Relaxed structures: CaNbO3

Films of CaNbO3 with (11-20) faces were cut to different thicknesses. Each has the bulk's composition, and bare surfaces. Indices refer to the conventional cell of the ordered crystal (R3c). The in-plane lattice was held at the bulk's, and all atoms relaxed.

CaNbO3 (R3c), relaxed in PBEsol:
{"group": "R3c", "cell": {"a": 5.562, "c": 13.749}, "sites": [["Ca", "6a", 0, 0, 0.0045], ["Nb", "6a", 0, 0, 0.2732], ["O", "18b", 0.0053, 0.424, 0.0269]]}

CaNbO3 (R3c), relaxed in r2SCAN+D3(BJ)-ATM:
{"group": "R3c", "cell": {"a": 5.599, "c": 13.603}, "sites": [["Ca", "6a", 0, 0, 0.0114], ["Nb", "6a", 0, 0, 0.2724], ["O", "18b", 0.0035, 0.4222, 0.0248]]}

The (11-20) surface of CaNbO3 (R3c), 5.6 Å film, relaxed in r2SCAN:
20
Lattice="7.9182 0.0359 0 -0.0241 5.5986 0 0 0 18.1683" pbc="T T F"
O 6.181 1.499 6.692
O 1.97 3.624 6.893
Ca 4.208 2.727 7.176
O 4.132 5.14 7.195
Ca 7.779 2.895 7.558
Nb 5.917 5.572 7.723
Nb 2.153 5.087 8.011
O 0.251 5.371 8.241
O 2.719 1.443 8.525
O 5.839 3.594 8.639
O 5.851 0.795 9.53
O 2.707 4.242 9.643
O 0.263 2.572 9.927
Nb 2.165 2.287 10.157
Nb 5.929 2.773 10.445
Ca 7.791 0.096 10.611
O 4.144 2.341 10.973
Ca 4.196 5.526 10.992
O 1.982 0.825 11.276
O 6.169 4.298 11.476

The (11-20) surface of CaNbO3 (R3c), 5.6 Å film, relaxed in PBEsol:
20
Lattice="7.8897 0.0006 0 -0.049 5.5958 0 0 0 18.1683" pbc="T T F"
O 6.15 1.497 6.72
O 1.952 3.61 6.851
Ca 4.181 2.713 7.263
O 4.107 5.14 7.346
Ca 7.801 2.811 7.616
Nb 5.957 5.54 7.752
Nb 2.138 5.083 7.972
O 0.164 5.333 8.151
O 2.548 1.442 8.514
O 5.837 3.58 8.659
O 5.862 0.782 9.509
O 2.523 4.24 9.655
O 0.189 2.535 10.017
Nb 2.162 2.285 10.196
Nb 5.981 2.742 10.416
Ca 7.826 0.013 10.552
O 4.132 2.342 10.822
Ca 4.156 5.511 10.906
O 1.977 0.812 11.317
O 6.126 4.295 11.448

The (11-20) surface of CaNbO3 (R3c), 5.6 Å film, relaxed in r2SCAN+D3(BJ)-ATM:
20
Lattice="7.8973 0.0563 0 -0.0095 5.5737 0 0 0 18.1683" pbc="T T F"
O 6.171 1.509 6.684
O 1.97 3.614 6.874
Ca 4.202 2.719 7.184
O 4.134 5.134 7.199
Ca 7.788 2.869 7.574
Nb 5.932 5.559 7.724
Nb 2.166 5.081 7.987
O 0.252 5.363 8.215
O 2.681 1.456 8.533
O 5.837 3.59 8.642
O 5.842 0.804 9.526
O 2.676 4.243 9.635
O 0.257 2.577 9.953
Nb 2.17 2.294 10.181
Nb 5.937 2.772 10.444
Ca 7.793 0.082 10.594
O 4.139 2.347 10.969
Ca 4.198 5.506 10.985
O 1.975 0.827 11.295
O 6.167 4.295 11.485

The (11-20) surface of CaNbO3 (R3c), 8.3 Å film, relaxed in r2SCAN:
30
Lattice="7.9182 0.0359 0 -0.0241 5.5986 0 0 0 20.949" pbc="T T F"
O 5.993 1.522 6.725
O 1.854 3.567 6.904
O 4.101 5.029 7.195
Ca 4.09 2.667 7.462
Ca 7.845 2.586 7.621
Nb 5.909 5.519 7.67
Nb 2.116 5.182 7.795
O 0.276 0.093 7.958
O 5.941 3.682 8.77
O 2.702 1.368 8.857
O 5.985 0.836 9.443
O 2.445 4.295 9.467
O 0.282 2.531 10.011
Ca 0.093 5.558 10.371
Nb 2.228 2.551 10.484
Nb 6.187 2.568 10.465
Ca 4.052 5.576 10.578
O 4.241 2.549 10.938
O 2.026 0.818 11.506
O 6.404 4.313 11.482
O 6.661 1.386 12.092
O 1.982 3.664 12.179
O 4.235 0.111 12.991
Nb 6.075 5.2 13.154
Ca 3.886 2.568 13.328
Nb 1.95 5.502 13.279
Ca 0.131 2.649 13.487
O 0.142 5.011 13.754
O 5.814 3.585 14.045
O 2.034 1.504 14.224

The (11-20) surface of CaNbO3 (R3c), 8.3 Å film, relaxed in PBEsol:
30
Lattice="7.8897 0.0006 0 -0.049 5.5958 0 0 0 20.949" pbc="T T F"
O 5.965 1.543 6.805
O 1.839 3.55 6.897
O 4.089 5.034 7.272
Ca 4.074 2.684 7.558
Ca -0.014 2.511 7.694
Nb 5.923 5.504 7.724
Nb 2.112 5.176 7.786
O 0.22 0.025 7.919
O 2.585 1.351 8.826
O 5.955 3.683 8.781
O 5.928 0.798 9.455
O 2.398 4.278 9.46
O 0.25 2.511 10.066
Ca 0.05 5.535 10.334
Nb 2.2 2.545 10.476
Nb 6.145 2.545 10.473
Ca 3.995 5.536 10.615
O 4.195 2.511 10.883
O 1.983 0.798 11.494
O 6.343 4.278 11.489
O 6.53 1.351 12.123
O 2.01 3.683 12.168
O 4.164 0.025 13.03
Nb 6.057 5.177 13.163
Nb 1.978 5.504 13.226
Ca 3.931 2.512 13.255
Ca 0.129 2.684 13.391
O 0.144 5.033 13.677
O 2.021 1.543 14.144
O 5.784 3.551 14.052

The (11-20) surface of CaNbO3 (R3c), 8.3 Å film, relaxed in r2SCAN+D3(BJ)-ATM:
30
Lattice="7.8973 0.0563 0 -0.0095 5.5737 0 0 0 20.949" pbc="T T F"
O 5.989 1.534 6.716
O 1.864 3.549 6.908
O 4.098 5.028 7.176
Ca 4.089 2.66 7.46
Ca 7.833 2.595 7.624
Nb 5.909 5.51 7.667
Nb 2.129 5.168 7.794
O 0.274 0.095 7.963
O 5.918 3.682 8.77
O 2.7 1.372 8.858
O 5.972 0.844 9.443
O 2.442 4.289 9.47
O 0.282 2.528 10.008
Ca 0.119 5.514 10.371
Nb 2.226 2.543 10.484
Nb 6.175 2.571 10.465
Ca 4.068 5.542 10.578
O 4.231 2.556 10.941
O 2.023 0.816 11.506
O 6.391 4.317 11.48
O 6.648 1.4 12.091
O 1.969 3.654 12.179
O 4.223 0.123 12.986
Nb 6.077 5.196 13.155
Ca 3.884 2.567 13.325
Nb 1.96 5.481 13.282
Ca 0.14 2.632 13.489
O 0.149 5 13.773
O 5.813 3.577 14.041
O 2.041 1.506 14.233

The (11-20) surface of CaNbO3 (R3c), 11.1 Å film, relaxed in r2SCAN:
40
Lattice="7.9182 0.0359 0 -0.0241 5.5986 0 0 0 23.7298" pbc="T T F"
O 5.963 1.542 6.706
O 1.84 3.565 6.895
O 4.08 5.031 7.247
Ca 4.075 2.672 7.47
Ca 7.797 2.617 7.581
Nb 5.893 5.535 7.646
Nb 2.07 5.175 7.797
O 0.249 0.115 7.95
O 5.925 3.721 8.792
O 2.707 1.34 8.866
O 5.975 0.838 9.457
O 2.363 4.286 9.474
O 0.252 2.464 9.999
Nb 6.185 2.611 10.449
Ca 0.074 5.532 10.394
Nb 2.205 2.504 10.464
Ca 4.058 5.531 10.512
O 4.222 2.577 10.876
O 1.976 0.821 11.592
O 6.516 4.195 11.628
O 6.528 1.396 12.101
O 1.964 3.621 12.138
O 4.21 5.376 12.854
Ca 4.07 2.731 13.218
Ca 0.086 2.733 13.336
Nb 2.193 5.303 13.266
Nb 6.173 5.411 13.281
O 0.24 5.263 13.731
O 2.376 1.487 14.256
O 5.963 3.637 14.273
O 5.938 0.922 14.938
O 2.695 4.14 14.864
O 0.237 2.914 15.779
Nb 2.082 2.375 15.933
Nb 5.905 2.736 16.084
Ca 7.785 5.416 16.148
Ca 4.063 5.471 16.26
O 4.092 2.231 16.483
O 1.852 0.766 16.835
O 5.951 4.341 17.024

The (11-20) surface of CaNbO3 (R3c), 11.1 Å film, relaxed in PBEsol:
40
Lattice="7.8897 0.0006 0 -0.049 5.5958 0 0 0 23.7298" pbc="T T F"
O 5.913 1.545 6.783
O 1.816 3.538 6.906
O 4.055 5.029 7.352
Ca 4.054 2.677 7.576
Ca 7.813 2.523 7.66
Nb 5.897 5.516 7.714
Nb 2.054 5.157 7.803
O 0.206 0.074 7.918
O 5.952 3.705 8.786
O 2.626 1.318 8.859
O 5.925 0.815 9.467
O 2.321 4.259 9.482
O 0.24 2.431 10.023
Ca 0.052 5.548 10.382
Nb 2.185 2.492 10.475
Nb 6.157 2.591 10.473
Ca 3.981 5.526 10.528
O 4.189 2.566 10.851
O 1.978 0.807 11.586
O 6.465 4.19 11.625
O 6.49 1.392 12.105
O 1.953 3.605 12.144
O 4.165 5.364 12.879
Ca 4.006 2.728 13.202
Ca 0.076 2.75 13.348
Nb 2.161 5.29 13.255
Nb 6.133 5.389 13.257
O 0.215 5.229 13.707
O 2.346 1.461 14.247
O 5.901 3.613 14.263
O 5.977 0.907 14.944
O 2.602 4.115 14.871
O 0.182 2.872 15.812
Nb 2.078 2.359 15.927
Nb 5.921 2.718 16.016
Ca 7.789 5.321 16.07
Ca 4.029 5.475 16.154
O 4.079 2.231 16.378
O 1.841 0.74 16.823
O 5.888 4.343 16.946

The (11-20) surface of CaNbO3 (R3c), 11.1 Å film, relaxed in r2SCAN+D3(BJ)-ATM:
40
Lattice="7.8973 0.0563 0 -0.0095 5.5737 0 0 0 23.7298" pbc="T T F"
O 5.962 1.558 6.7
O 1.852 3.547 6.899
O 4.078 5.031 7.226
Ca 4.075 2.669 7.472
Ca 7.786 2.634 7.587
Nb 5.893 5.53 7.645
Nb 2.086 5.161 7.798
O 0.246 0.108 7.957
O 5.903 3.723 8.791
O 2.703 1.341 8.862
O 5.961 0.848 9.459
O 2.366 4.278 9.475
O 0.254 2.46 10
Nb 6.171 2.616 10.449
Ca 0.096 5.492 10.395
Nb 2.203 2.495 10.465
Ca 4.079 5.489 10.517
O 4.211 2.583 10.876
O 1.967 0.821 11.59
O 6.497 4.203 11.624
O 6.502 1.416 12.106
O 1.962 3.608 12.139
O 4.206 5.37 12.854
Ca 4.084 2.702 13.213
Ca 0.101 2.706 13.335
Nb 2.199 5.282 13.265
Nb 6.166 5.403 13.281
O 0.249 5.246 13.73
O 2.371 1.491 14.254
O 5.956 3.635 14.271
O 5.907 0.937 14.939
O 2.698 4.128 14.868
O 0.242 2.894 15.773
Nb 2.091 2.374 15.932
Nb 5.898 2.743 16.085
Ca 7.781 5.421 16.143
Ca 4.07 5.456 16.258
O 4.083 2.244 16.504
O 1.857 0.76 16.831
O 5.958 4.344 17.03
